Relaxed structures: Mg4IrPtAl2

Films of Mg4IrPtAl2 with (11-20) faces were cut to different thicknesses. Each has the bulk's composition, and bare surfaces. The in-plane lattice was held at the bulk's, and all atoms relaxed.

The (11-20) surface of Mg4IrPtAl2 (P-6m2), 4.3 Å film, relaxed in r2SCAN:
16
Lattice="8.6856 0 0 0 7.4909 0 0 0 15.1613" pbc="T T F"
Al 0 5.7 6.294
Al 4.343 6.731 6.3
Mg 1.54 1.197 6.415
Mg 7.146 1.197 6.415
Mg 2.724 3.818 6.423
Mg 5.961 3.818 6.423
Pt 4.343 1.547 6.94
Ir 0 3.458 7.021
Ir 0 7.204 8.14
Pt 4.343 5.292 8.221
Mg 2.724 0.073 8.738
Mg 5.961 0.073 8.738
Mg 1.54 4.943 8.746
Mg 7.146 4.943 8.746
Al 0 1.955 8.867
Al 4.343 2.985 8.861

The (11-20) surface of Mg4IrPtAl2 (P-6m2), 4.3 Å film, relaxed in PBEsol:
16
Lattice="8.6372 0 0 0 7.4869 0 0 0 15.1613" pbc="T T F"
Al 0 5.719 6.285
Al 4.319 6.709 6.294
Mg 1.536 1.183 6.408
Mg 7.101 1.183 6.408
Mg 2.709 3.827 6.401
Mg 5.928 3.827 6.401
Pt 4.319 1.547 6.92
Ir 0 3.456 7.003
Pt 4.319 5.29 8.241
Ir 0 7.2 8.159
Mg 2.709 0.084 8.761
Mg 5.928 0.084 8.761
Mg 1.536 4.927 8.754
Mg 7.101 4.927 8.754
Al 0 1.975 8.876
Al 4.319 2.966 8.867

The (11-20) surface of Mg4IrPtAl2 (P-6m2), 6.5 Å film, relaxed in r2SCAN:
24
Lattice="8.6856 0 0 0 7.4909 0 0 0 17.3226" pbc="T T F"
Mg 2.772 3.823 6.28
Mg 5.913 3.823 6.28
Mg 1.521 1.225 6.381
Mg 7.164 1.225 6.381
Al 4.343 6.415 6.507
Ir 0 3.604 6.628
Al 0 6.04 6.587
Pt 4.343 1.382 6.661
Mg 2.808 0.05 8.661
Mg 5.877 0.05 8.661
Al 0 2.367 8.661
Al 4.343 2.683 8.661
Mg 1.479 4.823 8.661
Mg 7.206 4.823 8.661
Pt 4.343 5.134 8.661
Ir 0 7.394 8.661
Pt 4.343 1.382 10.662
Ir 0 3.604 10.695
Al 0 6.04 10.736
Al 4.343 6.415 10.816
Mg 1.521 1.225 10.942
Mg 7.164 1.225 10.942
Mg 2.772 3.823 11.043
Mg 5.913 3.823 11.043

The (11-20) surface of Mg4IrPtAl2 (P-6m2), 6.5 Å film, relaxed in PBEsol:
24
Lattice="8.6372 0 0 0 7.4869 0 0 0 17.3226" pbc="T T F"
Mg 2.75 3.823 6.27
Mg 5.887 3.823 6.27
Mg 1.518 1.22 6.37
Mg 7.12 1.22 6.37
Al 4.319 6.418 6.499
Ir 0 3.593 6.627
Al 0 6.031 6.578
Pt 4.319 1.391 6.655
Mg 2.785 0.061 8.661
Mg 5.852 0.061 8.661
Al 0 2.35 8.661
Al 4.319 2.695 8.661
Mg 1.482 4.815 8.661
Mg 7.155 4.815 8.661
Pt 4.319 5.146 8.661
Ir 0 7.376 8.661
Pt 4.319 1.391 10.667
Ir 0 3.593 10.695
Al 0 6.031 10.745
Al 4.319 6.418 10.824
Mg 1.518 1.22 10.953
Mg 7.12 1.22 10.953
Mg 2.75 3.823 11.053
Mg 5.887 3.823 11.053

The (11-20) surface of Mg4IrPtAl2 (P-6m2), 8.6 Å film, relaxed in r2SCAN:
32
Lattice="8.6856 0 0 0 7.4909 0 0 0 19.484" pbc="T T F"
Mg 2.78 3.819 6.345
Mg 5.906 3.819 6.345
Mg 1.536 1.233 6.416
Mg 7.149 1.233 6.416
Al 0 6.026 6.524
Al 4.343 6.421 6.451
Pt 4.343 1.363 6.636
Ir 0 3.617 6.659
Mg 2.843 0.009 8.633
Mg 5.842 0.009 8.633
Pt 4.343 5.051 8.615
Ir 0 7.462 8.562
Al 4.343 2.565 8.707
Mg 1.466 4.919 8.659
Mg 7.219 4.919 8.659
Al 0 2.468 8.757
Al 0 6.214 10.727
Mg 1.466 1.173 10.825
Mg 7.219 1.173 10.825
Al 4.343 6.311 10.777
Pt 4.343 1.305 10.869
Ir 0 3.716 10.922
Mg 2.843 3.755 10.851
Mg 5.842 3.755 10.851
Pt 4.343 5.108 12.848
Ir 0 7.363 12.824
Al 0 2.28 12.96
Al 4.343 2.676 13.033
Mg 2.78 0.074 13.139
Mg 5.906 0.074 13.139
Mg 1.536 4.978 13.068
Mg 7.149 4.978 13.068

The (11-20) surface of Mg4IrPtAl2 (P-6m2), 8.6 Å film, relaxed in PBEsol:
32
Lattice="8.6372 0 0 0 7.4869 0 0 0 19.484" pbc="T T F"
Mg 2.759 3.818 6.33
Mg 5.878 3.818 6.33
Mg 1.529 1.23 6.407
Mg 7.108 1.23 6.407
Al 4.319 6.417 6.44
Al 0 6.024 6.51
Pt 4.319 1.367 6.63
Ir 0 3.611 6.66
Mg 2.819 0.016 8.631
Mg 5.818 0.016 8.631
Pt 4.319 5.058 8.614
Ir 0 7.448 8.564
Al 4.319 2.572 8.704
Mg 1.468 4.912 8.651
Mg 7.169 4.912 8.651
Al 0 2.456 8.757
Al 0 6.199 10.727
Mg 1.468 1.168 10.833
Mg 7.169 1.168 10.833
Al 4.319 6.316 10.78
Pt 4.319 1.315 10.87
Ir 0 3.705 10.92
Mg 2.819 3.759 10.853
Mg 5.818 3.759 10.853
Ir 0 7.355 12.824
Pt 4.319 5.11 12.854
Al 0 2.281 12.974
Al 4.319 2.673 13.044
Mg 1.529 4.973 13.077
Mg 7.108 4.973 13.077
Mg 2.759 0.075 13.154
Mg 5.878 0.075 13.154

The (11-20) surface of Mg4IrPtAl2 (P-6m2), 10.8 Å film, relaxed in r2SCAN:
40
Lattice="8.6856 0 0 0 7.4909 0 0 0 21.6453" pbc="T T F"
Mg 1.53 1.228 6.433
Mg 7.155 1.228 6.433
Mg 2.757 3.826 6.372
Mg 5.928 3.826 6.372
Al 0 6.036 6.549
Al 4.343 6.427 6.483
Pt 4.343 1.361 6.632
Ir 0 3.626 6.636
Pt 4.343 5.041 8.601
Ir 0 7.452 8.595
Mg 2.838 0.008 8.682
Mg 5.847 0.008 8.682
Al 0 2.449 8.692
Al 4.343 2.558 8.685
Mg 1.455 4.944 8.688
Mg 7.23 4.944 8.688
Mg 1.441 1.234 10.823
Mg 7.244 1.234 10.823
Pt 4.343 1.257 10.823
Ir 0 3.726 10.823
Mg 2.849 3.737 10.823
Mg 5.836 3.737 10.823
Al 4.343 6.219 10.823
Al 0 6.262 10.823
Mg 2.838 0.008 12.963
Mg 5.847 0.008 12.963
Al 0 2.449 12.953
Al 4.343 2.558 12.96
Mg 1.455 4.944 12.957
Mg 7.23 4.944 12.957
Pt 4.343 5.041 13.044
Ir 0 7.452 13.051
Pt 4.343 1.361 15.013
Ir 0 3.626 15.01
Al 0 6.036 15.096
Mg 1.53 1.228 15.212
Mg 7.155 1.228 15.212
Al 4.343 6.427 15.163
Mg 2.757 3.826 15.273
Mg 5.928 3.826 15.273

The (11-20) surface of Mg4IrPtAl2 (P-6m2), 10.8 Å film, relaxed in PBEsol:
40
Lattice="8.6372 0 0 0 7.4869 0 0 0 21.6453" pbc="T T F"
Mg 1.524 1.226 6.422
Mg 7.113 1.226 6.422
Mg 2.739 3.826 6.359
Mg 5.898 3.826 6.359
Al 0 6.034 6.534
Al 4.319 6.424 6.467
Pt 4.319 1.365 6.628
Ir 0 3.619 6.638
Pt 4.319 5.046 8.598
Ir 0 7.441 8.597
Mg 2.816 0.01 8.675
Mg 5.822 0.01 8.675
Al 0 2.438 8.695
Al 4.319 2.565 8.685
Mg 1.456 4.937 8.681
Mg 7.181 4.937 8.681
Mg 1.445 1.229 10.823
Mg 7.193 1.229 10.823
Pt 4.319 1.265 10.823
Ir 0 3.72 10.823
Mg 2.825 3.74 10.823
Mg 5.812 3.74 10.823
Al 4.319 6.225 10.823
Al 0 6.251 10.823
Al 0 2.438 12.95
Mg 2.816 0.01 12.97
Mg 5.822 0.01 12.97
Al 4.319 2.565 12.961
Mg 1.456 4.937 12.964
Mg 7.181 4.937 12.964
Pt 4.319 5.046 13.047
Ir 0 7.441 13.049
Pt 4.319 1.365 15.017
Ir 0 3.619 15.008
Al 0 6.034 15.111
Mg 1.524 1.226 15.223
Mg 7.113 1.226 15.223
Al 4.319 6.424 15.178
Mg 2.739 3.826 15.286
Mg 5.898 3.826 15.286
